Crystal record: Sr4BiNbO8 (C2/m)

The starting structure is that of Sr2TiO4 (I4/mmm), with Ti replaced by equal parts of Bi and Nb in one ordered arrangement.

Quantum ESPRESSO relaxed the cell in PBE, with GBRV 1.5 ultrasoft PBE pseudopotentials, cutoffs of 45 Ry for the orbitals and 360 Ry for the density, and Gaussian smearing of 0.1 eV. That geometry also served for the hybrid HSE06@PBE (GPAW). A copy was also relaxed with the machine-learned potential SevenNet-l3i5.

Computing times, on virtual CPUs of a shared server
Method | k-points | One run
PBE (Quantum ESPRESSO) | 7×7×4 | 3.4 min on 16 CPUs
HSE06@PBE (GPAW) | 4×4×2 | not given
SevenNet-l3i5 | n/a | under 1 s on 1 CPU
One run is the wall time to compute the 14-atom cell from scratch, at fixed geometry with those k-points, plus any analysis of its bands, orbitals and charges, which differs between methods.

A machine-learned potential finds that this structure, once disturbed, distorts and gains at least 58 meV per atom. Spin-orbit coupling is left out of the properties listed below, though the crystal holds Bi.

data_Sr4BiNbO8
_symmetry_space_group_name_H-M 'C2/m'
_symmetry_Int_Tables_number 12
_cell_length_a 13.506
_cell_length_b 4.345
_cell_length_c 8.449
_cell_angle_alpha 90
_cell_angle_beta 109.1
_cell_angle_gamma 90
loop_
_atom_site_label
_atom_site_fract_x
_atom_site_fract_y
_atom_site_fract_z
O1 0.149 0 0.515
O2 0.1839 0 0.1516
O3 0.0455 0 0.7472
O4 0 0.5 0
O5 0 0.5 0.5
Sr1 0.6601 0 0.3252
Sr2 0.3608 0 0.1797
Nb1 0 0 0.5
Bi1 0 0 0

Property | PBE | HSE06@PBE | SevenNet-l3i5
Band gap (eV) | 0.46 | 1.63 | n/a
Formation energy (eV/atom) | −2.460 | n/a | −2.436
Volume per atom (Å³) | 16.73 | n/a | 16.82
Bulk modulus (GPa) | n/a | n/a | 86

In PBE the gap is indirect; the valence edge is mainly O p and Bi s; the conduction edge is mainly Nb d and O p.

At 0 K, SevenNet-l3i5 finds it unstable, with imaginary vibration at the zone centre (down to 209i cm⁻¹).